Computed properties of KNiRhCl6 (P-31c)

KNiRhCl6 was derived from KNiRhCl6 (P312) by rearranging the Ni and Rh atoms into a pattern of space group P-31c.

How was it computed?
The geometry is from PBEsol (VASP, 450 eV cutoff) under symmetry constraints. Single-point runs followed with the hybrid HSE06 (VASP) and r2SCAN (GPAW). Values from the machine-learned potential PET-OMat-S follow a separate relaxation.

Computing times, on virtual CPUs of a shared Intel Xeon server
Method | k-points | One run
PBEsol (VASP) | 4×4×2 | not given
rMGGAC (VASP) | 4×4×2 | not given
r2SCAN (GPAW) | 4×4×2 | 35 min on 8 CPUs
N12-SX (VASP) | 2×2×1 | not given
HSE06 (VASP) | 2×2×1 | not given
PET-OMat-S | n/a | under 1 s on 1 CPU
PBEsol+DMFT (w2dynamics) | 6×6×2 | not given
One run is the wall time to compute the 18-atom cell from scratch, at fixed geometry with those k-points, plus any analysis of its bands, orbitals and charges, which differs between methods. DMFT's k-points and times are for primitive cells, which can have fewer atoms, and one run covers its bands and all the iterations of its loop.

Bulk KNiRhCl6 (P-31c order) was computed with parallel spins. At its relaxed geometry under PBEsol, one antiparallel start ends within 15 meV per magnetic atom, so the true order is left open.

What does the calculation predict?
Property | Method and value
Band gap (eV) | PBEsol gives 1.23, HSE06 gives 3.70, r2SCAN gives 2.25
Formation energy (eV/atom) | PBEsol gives −0.978, PET-OMat-S gives −1.123
Spin moment per atom (μB) | PBEsol gives 0.22, HSE06 gives 0.22, r2SCAN gives 0.22
Volume per atom (Å³) | PBEsol gives 24.86, PET-OMat-S gives 26.28
Bulk modulus (GPa) | PET-OMat-S gives 22

In PBEsol the valence edge is mainly Cl p, Ni d and Rh d; the conduction edge is mainly Ni d. Dynamical mean-field theory (PBEsol+DMFT in w2dynamics; U = 8.9 eV and J = 0.93 eV on Ni d; U = 4.5 eV and J = 0.67 eV on Rh d; a static U of 4 eV on Cl p) describes the paramagnet at 600 K. Such results depend on U and J, and a gap is typically 0.6 eV off. The paramagnet is an insulator, whose states are 62% Ni and Rh d just below the gap and 56% just above. It has a gap of about 2.4 eV and unscreened d moments of up to 1.9 μB.

What is known of its stability?
At 0 K, PET-OMat-S finds no imaginary vibration in a supercell of 72 atoms.

Where are the atoms?
The crystal is trigonal, P-31c (No. 163), with a = 6.070 Å, c = 14.024 Å. Its sites are Cl 12i (0.3644, 0.0046, 0.1569); K 2b (0, 0, 0); Ni 2c (1/3, 2/3, 1/4); Rh 2d (2/3, 1/3, 1/4). K has 6 Cl at 3.11 Å; Ni has 6 Cl at 2.36 Å; Rh has 6 Cl at 2.32 Å.